Relaxed structures: WSeTe

In WSeTe, every W atom was replaced by Mo or Sn. Each began in the structure of WSeTe, and the atoms and the lattice relaxed within its symmetry.

WSeTe (P-3m1), relaxed in PBE+rVV10L (VASP):
{"group": "P-3m1", "cell": {"a": 3.419, "c": 13.748}, "sites": [["Se", "2d", "1/3", "2/3", 0.883], ["Te", "2d", "1/3", "2/3", 0.6273], ["W", "2d", "1/3", "2/3", 0.2358]]}

WSeTe (P-3m1), relaxed in r2SCAN+rVV10 (VASP):
{"group": "P-3m1", "cell": {"a": 3.422, "c": 13.723}, "sites": [["Se", "2d", "1/3", "2/3", 0.8831], ["Te", "2d", "1/3", "2/3", 0.63], ["W", "2d", "1/3", "2/3", 0.2345]]}

WSeTe (P-3m1), relaxed in vdW-DF-cx (SIESTA):
{"group": "P-3m1", "cell": {"a": 3.425, "c": 13.492}, "sites": [["Se", "2d", "1/3", "2/3", 0.8863], ["Te", "2d", "1/3", "2/3", 0.6236], ["W", "2d", "1/3", "2/3", 0.236]]}

MoSeTe (P-3m1), relaxed in r2SCAN+D3(BJ) (VASP):
{"group": "P-3m1", "cell": {"a": 3.418, "c": 13.563}, "sites": [["Mo", "2d", "1/3", "2/3", 0.2342], ["Se", "2d", "1/3", "2/3", 0.8841], ["Te", "2d", "1/3", "2/3", 0.6293]]}

MoSeTe (P-3m1), relaxed in PBE+rVV10L (VASP):
{"group": "P-3m1", "cell": {"a": 3.419, "c": 13.697}, "sites": [["Mo", "2d", "1/3", "2/3", 0.2353], ["Se", "2d", "1/3", "2/3", 0.8832], ["Te", "2d", "1/3", "2/3", 0.6279]]}

MoSeTe (P-3m1), relaxed in vdW-DF-cx (SIESTA):
{"group": "P-3m1", "cell": {"a": 3.426, "c": 13.537}, "sites": [["Mo", "2d", "1/3", "2/3", 0.2352], ["Se", "2d", "1/3", "2/3", 0.8859], ["Te", "2d", "1/3", "2/3", 0.6254]]}

SnSeTe (P-3m1), unstable to distortion according to a learned potential, relaxed in r2SCAN+D3(BJ) (VASP):
{"group": "P-3m1", "cell": {"a": 3.964, "c": 12.727}, "sites": [["Se", "2d", "1/3", "2/3", 0.8841], ["Sn", "2d", "1/3", "2/3", 0.2363], ["Te", "2d", "1/3", "2/3", 0.5815]]}

SnSeTe (P-3m1), unstable to distortion according to a learned potential, relaxed in PBE+D3(BJ) (GPAW):
{"group": "P-3m1", "cell": {"a": 3.938, "c": 12.546}, "sites": [["Se", "2d", "1/3", "2/3", 0.8907], ["Sn", "2d", "1/3", "2/3", 0.2341], ["Te", "2d", "1/3", "2/3", 0.5828]]}

SnSeTe (P-3m1), unstable to distortion according to a learned potential, relaxed in PBE+rVV10L (VASP):
{"group": "P-3m1", "cell": {"a": 3.984, "c": 12.792}, "sites": [["Se", "2d", "1/3", "2/3", 0.887], ["Sn", "2d", "1/3", "2/3", 0.2347], ["Te", "2d", "1/3", "2/3", 0.5811]]}

SnSeTe (P-3m1), unstable to distortion according to a learned potential, relaxed in r2SCAN+rVV10 (VASP):
{"group": "P-3m1", "cell": {"a": 3.969, "c": 12.761}, "sites": [["Se", "2d", "1/3", "2/3", 0.8842], ["Sn", "2d", "1/3", "2/3", 0.2362], ["Te", "2d", "1/3", "2/3", 0.5814]]}

SnSeTe (P-3m1), unstable to distortion according to a learned potential, relaxed in vdW-DF-cx (SIESTA):
{"group": "P-3m1", "cell": {"a": 4.006, "c": 12.668}, "sites": [["Se", "2d", "1/3", "2/3", 0.893], ["Sn", "2d", "1/3", "2/3", 0.2317], ["Te", "2d", "1/3", "2/3", 0.5839]]}

SnSeTe (P-3m1), held on the lattice of WSeTe, relaxed in r2SCAN+D3(BJ) (VASP):
{"group": "P-3m1", "cell": {"a": 3.415, "c": 13.622}, "sites": [["Se", "2d", "1/3", "2/3", 0.9048], ["Sn", "2d", "1/3", "2/3", 0.223], ["Te", "2d", "1/3", "2/3", 0.5994]]}

SnSeTe (P-3m1), held on the lattice of WSeTe, relaxed in PBE+D3(BJ) (GPAW):
{"group": "P-3m1", "cell": {"a": 3.383, "c": 13.258}, "sites": [["Se", "2d", "1/3", "2/3", 0.9152], ["Sn", "2d", "1/3", "2/3", 0.2239], ["Te", "2d", "1/3", "2/3", 0.5926]]}

SnSeTe (P-3m1), held on the lattice of WSeTe, relaxed in PBE+rVV10L (VASP):
{"group": "P-3m1", "cell": {"a": 3.419, "c": 13.738}, "sites": [["Se", "2d", "1/3", "2/3", 0.9136], ["Sn", "2d", "1/3", "2/3", 0.2214], ["Te", "2d", "1/3", "2/3", 0.5933]]}

SnSeTe (P-3m1), held on the lattice of WSeTe, relaxed in vdW-DF-cx (SIESTA):
{"group": "P-3m1", "cell": {"a": 3.425, "c": 13.501}, "sites": [["Se", "2d", "1/3", "2/3", 0.9139], ["Sn", "2d", "1/3", "2/3", 0.2229], ["Te", "2d", "1/3", "2/3", 0.5953]]}
